Relaxed structures: SnS

In SnS, one S atom in 16 (site 1 of 2) was replaced by Se, Sb or Te. All runs used one cell of 32 atoms, in which the atoms and the lattice relaxed.

SnS (P4/m), relaxed in rVV10 (our DFT code):
{"group": "P4/m", "cell": {"a": 10.846, "c": 3.929}, "sites": [["S", "4j", 0.183, 0.5161, 0], ["S", "4k", 0.1548, 0.813, 0.5], ["Sn", "4j", 0.0112, 0.7132, 0], ["Sn", "4k", 0.3103, 0.6226, 0.5]]}

SnS (P4/m), relaxed in LDA (CP2K):
{"group": "P4/m", "cell": {"a": 10.453, "c": 3.785}, "sites": [["S", "4j", 0.1827, 0.5142, 0], ["S", "4k", 0.1581, 0.8156, 0.5], ["Sn", "4j", 0.0093, 0.7143, 0], ["Sn", "4k", 0.3143, 0.6202, 0.5]]}

Se substituting for S (site 1 of 2) in SnS (P4/m), 1 in 16, relaxed in rVV10 (our DFT code):
32
Lattice="0 0 7.8873 10.8713 0.0271 0 0.0271 10.8365 0" pbc="T T T"
Sn 3.133 0.162 0
S 5.26 2.035 0
Sn 10.722 3.061 0
S 8.895 5.225 0
Se 2.003 5.444 0
Sn 0.101 7.765 0
S 5.637 8.876 0
Sn 7.762 10.728 0
S 2.055 1.699 1.978
S 9.179 2.026 2.004
Sn 4.125 3.386 1.995
Sn 7.508 4.108 1.98
Sn 3.401 6.801 2.006
Sn 6.796 7.491 1.969
S 1.683 8.83 1.96
S 8.858 9.177 1.959
Sn 3.133 0.14 3.944
S 5.281 1.943 3.944
Sn 10.747 3.136 3.944
S 8.894 5.274 3.944
S 2.016 5.633 3.944
Sn 0.143 7.746 3.944
S 5.653 8.864 3.944
Sn 7.784 10.752 3.944
S 2.055 1.699 5.909
S 9.179 2.026 5.883
Sn 4.125 3.386 5.893
Sn 7.508 4.108 5.907
Sn 3.401 6.801 5.882
Sn 6.796 7.491 5.919
S 1.683 8.83 5.927
S 8.858 9.177 5.928

Se substituting for S (site 1 of 2) in SnS (P4/m), 1 in 16, relaxed in LDA (CP2K):
32
Lattice="0 0 7.6134 10.4827 0.0233 0 0.0233 10.4531 0" pbc="T T T"
Sn 3.01 0.144 0
S 5.092 1.973 0
Sn 10.339 2.94 0
S 8.572 5.057 0
Se 1.934 5.231 0
Sn 0.094 7.491 0
S 5.409 8.555 0
Sn 7.489 10.356 0
S 1.957 1.668 1.909
S 8.813 1.933 1.933
Sn 4.003 3.306 1.932
Sn 7.192 3.993 1.915
Sn 3.324 6.527 1.933
Sn 6.524 7.184 1.902
S 1.663 8.537 1.89
S 8.559 8.818 1.888
Sn 3.008 0.122 3.807
S 5.114 1.865 3.807
Sn 10.371 3.011 3.807
S 8.58 5.107 3.807
S 1.937 5.417 3.807
Sn 0.135 7.486 3.807
S 5.427 8.552 3.807
Sn 7.515 10.381 3.807
S 1.957 1.668 5.705
S 8.813 1.933 5.68
Sn 4.003 3.306 5.682
Sn 7.192 3.993 5.698
Sn 3.324 6.527 5.68
Sn 6.524 7.184 5.712
S 1.663 8.537 5.723
S 8.559 8.818 5.725

Sb substituting for S (site 1 of 2) in SnS (P4/m), 1 in 16, relaxed in rVV10 (our DFT code):
32
Lattice="0 0 7.8995 10.8271 0.0926 0 0.0924 10.8802 0" pbc="T T T"
Sn 3.147 0.218 0
S 5.257 2.105 0
Sn 10.664 3.07 0
S 8.842 5.241 0
Sb 2.052 5.272 0
Sn 0.209 7.815 0
S 5.669 8.976 0
Sn 7.808 10.775 0
S 8.885 9.22 1.947
S 2.064 1.731 1.989
S 9.151 2.078 2.037
Sn 4.114 3.43 2.005
Sn 7.469 4.154 1.995
Sn 3.418 6.913 2.032
Sn 6.775 7.562 1.98
S 1.711 8.937 1.958
Sn 3.163 0.166 3.95
S 5.308 1.875 3.95
Sn 10.723 3.236 3.95
S 8.864 5.35 3.95
S 2.063 5.73 3.95
Sn 0.177 7.816 3.95
S 5.744 9.014 3.95
Sn 7.844 10.856 3.95
S 2.064 1.731 5.91
S 9.151 2.078 5.862
Sn 4.114 3.43 5.895
Sn 7.469 4.154 5.905
Sn 3.418 6.913 5.867
Sn 6.775 7.562 5.919
S 1.711 8.937 5.941
S 8.885 9.22 5.952

Sb substituting for S (site 1 of 2) in SnS (P4/m), 1 in 16, relaxed in LDA (CP2K):
32
Lattice="0 0 7.5984 10.4978 0.0843 0 0.085 10.4472 0" pbc="T T T"
Sn 3.05 0.207 0
S 5.115 2.046 0
Sn 10.334 2.958 0
Sb 1.987 5.03 0
S 8.537 5.049 0
Sn 0.167 7.493 0
S 5.487 8.599 0
Sn 7.579 10.337 0
S 1.985 1.711 1.903
Sn 4.014 3.354 1.941
Sn 7.206 3.994 1.942
Sn 3.348 6.639 1.923
Sn 6.527 7.193 1.919
S 1.679 8.617 1.877
S 8.623 8.792 1.874
S 8.853 1.953 1.96
Sn 3.048 0.148 3.799
S 5.154 1.765 3.799
Sn 10.412 3.09 3.799
S 8.627 5.162 3.799
S 2.04 5.515 3.799
Sn 0.174 7.508 3.799
S 5.535 8.658 3.799
Sn 7.606 10.434 3.799
S 8.853 1.953 5.638
S 1.985 1.711 5.696
Sn 4.014 3.354 5.657
Sn 7.206 3.994 5.657
Sn 3.348 6.639 5.675
Sn 6.527 7.193 5.68
S 1.679 8.617 5.721
S 8.623 8.792 5.725

Te substituting for S (site 1 of 2) in SnS (P4/m), 1 in 16, relaxed in rVV10 (our DFT code):
32
Lattice="0 0 7.9321 10.9209 0.0651 0 0.065 10.8702 0" pbc="T T T"
Sn 3.175 0.23 0
S 5.295 2.107 0
Sn 10.705 2.953 0
S 8.974 5.183 0
Te 2.003 5.296 0
Sn 0.079 7.861 0
S 5.699 8.932 0
Sn 7.801 10.759 0
S 2.113 1.733 2.007
Sn 4.188 3.424 2.035
Sn 7.556 4.148 2
Sn 3.451 6.921 2.049
Sn 6.865 7.532 1.972
S 1.69 8.899 1.962
S 8.914 9.222 1.955
S 9.193 2.034 2.078
Sn 3.183 0.17 3.966
S 5.35 1.895 3.966
Sn 10.784 3.192 3.966
S 8.944 5.331 3.966
S 2.084 5.727 3.966
Sn 0.18 7.794 3.966
S 5.732 8.876 3.966
Sn 7.846 10.832 3.966
S 2.113 1.733 5.925
S 9.193 2.034 5.854
Sn 4.188 3.424 5.897
Sn 7.556 4.148 5.932
Sn 3.451 6.921 5.883
Sn 6.865 7.532 5.96
S 1.69 8.899 5.97
S 8.914 9.222 5.977

Te substituting for S (site 1 of 2) in SnS (P4/m), 1 in 16, relaxed in LDA (CP2K):
32
Lattice="0 0 7.6465 10.5344 0.0598 0 0.0596 10.4971 0" pbc="T T T"
Sn 3.047 0.217 0
S 5.12 2.047 0
Sn 10.319 2.835 0
S 8.655 5.01 0
Te 1.932 5.091 0
Sn 0.065 7.589 0
S 5.475 8.624 0
Sn 7.532 10.396 0
S 2.012 1.703 1.938
Sn 7.241 4.031 1.934
Sn 6.597 7.228 1.898
S 1.667 8.616 1.89
S 8.618 8.87 1.881
S 8.833 1.939 2.006
Sn 4.063 3.349 1.974
Sn 3.371 6.661 1.968
Sn 3.059 0.152 3.823
S 5.186 1.817 3.823
Sn 10.418 3.07 3.823
S 8.627 5.168 3.823
S 2.011 5.524 3.823
Sn 0.173 7.539 3.823
S 5.506 8.564 3.823
Sn 7.575 10.47 3.823
S 8.833 1.939 5.64
S 2.012 1.703 5.708
Sn 4.063 3.349 5.673
Sn 7.241 4.031 5.713
Sn 3.371 6.661 5.678
Sn 6.597 7.228 5.749
S 1.667 8.616 5.757
S 8.618 8.87 5.765
